Relaxed structures: GeO2

In GeO2, one Ge atom in 8 was replaced by Ag or In. All runs used one cell of 24 atoms, in which the atoms and the lattice relaxed.

Ag substituting for Ge in GeO2 (P42/mnm), 1 in 8, spin-polarized, relaxed in PBEsol:
{"group": "Immm", "cell": {"a": 6.295, "b": 6.328, "c": 11.711}, "sites": [["Ag", "2d", 0, 0.5, 0], ["Ge", "2b", 0, 0.5, 0.5], ["Ge", "4i", 0, 0, 0.1275], ["Ge", "4i", 0, 0, 0.3746], ["Ge", "4j", 0, 0.5, 0.2534], ["O", "4g", 0, 0.1805, 0], ["O", "4h", 0, 0.1915, 0.5], ["O", "8l", 0, 0.1934, 0.2497], ["O", "8m", 0.1925, 0.5, 0.3761], ["O", "8m", 0.2001, 0.5, 0.1354]]}
